Relaxed structures: Sc3RuIr2P3

The amount of As in Sc3RuIr2P3 was varied, by putting it in place of one P atom (next to 4 Ir, 2 Ru and 3 Sc) in cells of 36 and 18 atoms. In each cell the atoms and the lattice relaxed.

Sc3RuIr2P3 (Amm2), relaxed in r2SCAN (GPAW):
{"group": "Amm2", "cell": {"a": 3.828, "b": 11.063, "c": 6.401}, "sites": [["Ir", "4d", 0, 0.1239, 0.8746], ["P", "2b", 0.5, 0, 0.0083], ["P", "4d", 0, 0.1659, 0.4975], ["Ru", "2a", 0, 0, 0.2434], ["Sc", "2b", 0.5, 0, 0.5828], ["Sc", "4e", 0.5, 0.2098, 0.2106]]}

As substituting for P (next to 4 Ir, 2 Ru and 3 Sc) in Sc3RuIr2P3 (Amm2), 8.33% As, relaxed in PBEsol (Quantum ESPRESSO):
{"group": "Amm2", "cell": {"a": 11.005, "b": 7.634, "c": 12.709}, "sites": [["As", "2a", 0, 0, 0.2633], ["Ir", "8f", 0.1255, 0.2431, 0.6869], ["Ir", "8f", 0.3766, 0.2493, 0.9374], ["P", "2a", 0, 0, 0.7444], ["P", "2b", 0.5, 0, 0.0041], ["P", "2b", 0.5, 0, 0.5045], ["P", "8f", 0.1666, 0.248, 0.999], ["P", "8f", 0.3353, 0.2499, 0.2482], ["Ru", "4d", 0, 0.2263, 0.8738], ["Ru", "4e", 0.5, 0.2495, 0.6216], ["Sc", "2a", 0, 0, 0.0467], ["Sc", "2a", 0, 0, 0.5332], ["Sc", "2b", 0.5, 0, 0.2918], ["Sc", "2b", 0.5, 0, 0.7904], ["Sc", "4c", 0.2112, 0, 0.8555], ["Sc", "4c", 0.2144, 0, 0.3562], ["Sc", "4c", 0.29, 0, 0.6044], ["Sc", "4c", 0.2915, 0, 0.1061]]}

As substituting for P (next to 4 Ir, 2 Ru and 3 Sc) in Sc3RuIr2P3 (Amm2), 16.7% As, relaxed in PBEsol (Quantum ESPRESSO):
{"group": "Imm2", "cell": {"a": 7.704, "b": 10.997, "c": 6.353}, "sites": [["As", "2b", 0, 0.5, 0.7436], ["Ir", "8e", 0.2403, 0.1252, 0.3761], ["P", "2a", 0, 0, 0.241], ["P", "8e", 0.2495, 0.1655, 0.7528], ["Ru", "4c", 0.2406, 0, 0.0031], ["Sc", "2a", 0, 0, 0.6695], ["Sc", "2b", 0, 0.5, 0.1749], ["Sc", "4d", 0, 0.2127, 0.0373], ["Sc", "4d", 0, 0.2891, 0.5372]]}

As substituting for P (next to 4 Ir, 2 Ru and 3 Sc) in Sc3RuIr2P3 (Amm2), 16.7% As, relaxed in r2SCAN (GPAW):
{"group": "Imm2", "cell": {"a": 7.761, "b": 11.07, "c": 6.408}, "sites": [["As", "2b", 0, 0.5, 0.7433], ["Ir", "8e", 0.2411, 0.1254, 0.3766], ["P", "2a", 0, 0, 0.2427], ["P", "8e", 0.2496, 0.1659, 0.7523], ["Ru", "4c", 0.2407, 0, 0.0036], ["Sc", "2a", 0, 0, 0.6691], ["Sc", "2b", 0, 0.5, 0.1739], ["Sc", "4d", 0, 0.212, 0.0373], ["Sc", "4d", 0, 0.2888, 0.5367]]}
